Relaxed structures: CdZnO2

Biaxial strain was applied to CdZnO2 in the (0001) plane. Positive strain is tensile. Indices refer to the conventional cell of the ordered crystal (P3m1). The atoms and the rest of the lattice relaxed, so that the only stress is the imposed one.

CdZnO2 (P3m1), relaxed in PBEsol (VASP):
{"group": "P3m1", "cell": {"a": 3.385, "c": 16.869}, "sites": [["Cd", "1a", 0, 0, 0.8367], ["Cd", "1c", "2/3", "1/3", 0.0205], ["Cd", "1c", "2/3", "1/3", 0.653], ["O", "1a", 0, 0, 0.3008], ["O", "1a", 0, 0, 0.5987], ["O", "1a", 0, 0, 0.9656], ["O", "1c", "2/3", "1/3", 0.1512], ["O", "1c", "2/3", "1/3", 0.4503], ["O", "1c", "2/3", "1/3", 0.7818], ["Zn", "1a", 0, 0, 0.1845], ["Zn", "1a", 0, 0, 0.4835], ["Zn", "1c", "2/3", "1/3", 0.334]]}

CdZnO2 (P3m1), -0.5% biaxial strain in the (0001) plane, relaxed in PBEsol (VASP):
{"group": "P3m1", "cell": {"a": 3.368, "c": 16.955}, "sites": [["Cd", "1a", 0, 0, 0.8372], ["Cd", "1c", "2/3", "1/3", 0.0209], ["Cd", "1c", "2/3", "1/3", 0.6536], ["O", "1a", 0, 0, 0.3003], ["O", "1a", 0, 0, 0.5983], ["O", "1a", 0, 0, 0.9652], ["O", "1c", "2/3", "1/3", 0.1507], ["O", "1c", "2/3", "1/3", 0.4499], ["O", "1c", "2/3", "1/3", 0.7814], ["Zn", "1a", 0, 0, 0.1847], ["Zn", "1a", 0, 0, 0.4839], ["Zn", "1c", "2/3", "1/3", 0.3344]]}

CdZnO2 (P3m1), -1% biaxial strain in the (0001) plane, relaxed in PBEsol (VASP):
{"group": "P3m1", "cell": {"a": 3.351, "c": 17.038}, "sites": [["Cd", "1a", 0, 0, 0.8377], ["Cd", "1c", "2/3", "1/3", 0.0213], ["Cd", "1c", "2/3", "1/3", 0.6541], ["O", "1a", 0, 0, 0.2999], ["O", "1a", 0, 0, 0.598], ["O", "1a", 0, 0, 0.9648], ["O", "1c", "2/3", "1/3", 0.1503], ["O", "1c", "2/3", "1/3", 0.4495], ["O", "1c", "2/3", "1/3", 0.7811], ["Zn", "1a", 0, 0, 0.1849], ["Zn", "1a", 0, 0, 0.4843], ["Zn", "1c", "2/3", "1/3", 0.3347]]}

CdZnO2 (P3m1), -1.5% biaxial strain in the (0001) plane, relaxed in PBEsol (VASP):
{"group": "P3m1", "cell": {"a": 3.335, "c": 17.12}, "sites": [["Cd", "1a", 0, 0, 0.8381], ["Cd", "1c", "2/3", "1/3", 0.0217], ["Cd", "1c", "2/3", "1/3", 0.6546], ["O", "1a", 0, 0, 0.2995], ["O", "1a", 0, 0, 0.5977], ["O", "1a", 0, 0, 0.9644], ["O", "1c", "2/3", "1/3", 0.1499], ["O", "1c", "2/3", "1/3", 0.4492], ["O", "1c", "2/3", "1/3", 0.7808], ["Zn", "1a", 0, 0, 0.1851], ["Zn", "1a", 0, 0, 0.4847], ["Zn", "1c", "2/3", "1/3", 0.335]]}

CdZnO2 (P3m1), -1.5% biaxial strain in the (0001) plane, other dimensions held, relaxed in PBEsol (VASP):
{"group": "P3m1", "cell": {"a": 3.335, "c": 16.869}, "sites": [["Cd", "1a", 0, 0, 0.8377], ["Cd", "1c", "2/3", "1/3", 0.0217], ["Cd", "1c", "2/3", "1/3", 0.6539], ["O", "1a", 0, 0, 0.3002], ["O", "1a", 0, 0, 0.5977], ["O", "1a", 0, 0, 0.9651], ["O", "1c", "2/3", "1/3", 0.151], ["O", "1c", "2/3", "1/3", 0.4496], ["O", "1c", "2/3", "1/3", 0.7811], ["Zn", "1a", 0, 0, 0.1848], ["Zn", "1a", 0, 0, 0.4836], ["Zn", "1c", "2/3", "1/3", 0.3343]]}
